Relaxed structures: BaSrGeS4

In BaSrGeS4, a fraction x of the Ge atoms was replaced by Pb. Every composition used one cell of 14 atoms with 2 of these sites, and the atoms and the lattice relaxed.

BaSrGeS4 (P21/m), relaxed in r2SCAN (VASP):
{"group": "P2_1/m", "cell": {"a": 6.785, "b": 6.789, "c": 8.58, "beta": 108.27}, "sites": [["Ba", "2e", 0.2257, 0.75, 0.4292], ["Ge", "2e", 0.2807, 0.25, 0.1945], ["S", "2e", 0.0883, 0.25, 0.3614], ["S", "2e", 0.1005, 0.25, 0.932], ["S", "4f", 0.4957, 0.5031, 0.2493], ["Sr", "2e", 0.2757, 0.75, 0.9479]]}

BaSrGeS4 (P21/m), relaxed in PBEsol (VASP):
{"group": "P2_1/m", "cell": {"a": 6.701, "b": 6.668, "c": 8.47, "beta": 108.36}, "sites": [["Ba", "2e", 0.2271, 0.75, 0.4297], ["Ge", "2e", 0.2819, 0.25, 0.1951], ["S", "2e", 0.0891, 0.25, 0.3657], ["S", "2e", 0.0991, 0.25, 0.9284], ["S", "4f", 0.4996, 0.0074, 0.7493], ["Sr", "2e", 0.2741, 0.75, 0.9465]]}

Ba2Sr2PbGeS8 (Pm), unstable to distortion according to a learned potential, relaxed in PBEsol (VASP):
{"group": "Pm", "cell": {"a": 6.899, "b": 6.776, "c": 8.466, "beta": 107.86}, "sites": [["Ba", "1a", 0.7673, 0, 0.5636], ["Ba", "1b", 0.2497, 0.5, 0.4369], ["Ge", "1a", 0.2722, 0, 0.1897], ["Pb", "1b", 0.7288, 0.5, 0.8117], ["S", "1a", 0.0819, 0, 0.9257], ["S", "1a", 0.0908, 0, 0.3653], ["S", "1b", 0.9293, 0.5, 0.6161], ["S", "1b", 0.9319, 0.5, 0.1033], ["S", "2c", 0.4845, 0.2251, 0.7502], ["S", "2c", 0.4909, 0.2511, 0.242], ["Sr", "1a", 0.7268, 0, 0.0591], ["Sr", "1b", 0.2707, 0.5, 0.9441]]}

BaSrPbS4 (P21/m), unstable to distortion according to a learned potential, relaxed in PBEsol (VASP):
{"group": "P2_1/m", "cell": {"a": 7.079, "b": 6.873, "c": 8.478, "beta": 107.45}, "sites": [["Ba", "2e", 0.2514, 0.75, 0.4419], ["Pb", "2e", 0.2623, 0.25, 0.1844], ["S", "2e", 0.0489, 0.25, 0.8968], ["S", "2e", 0.0689, 0.25, 0.3818], ["S", "4f", 0.492, 0.0184, 0.7563], ["Sr", "2e", 0.2746, 0.75, 0.9399]]}
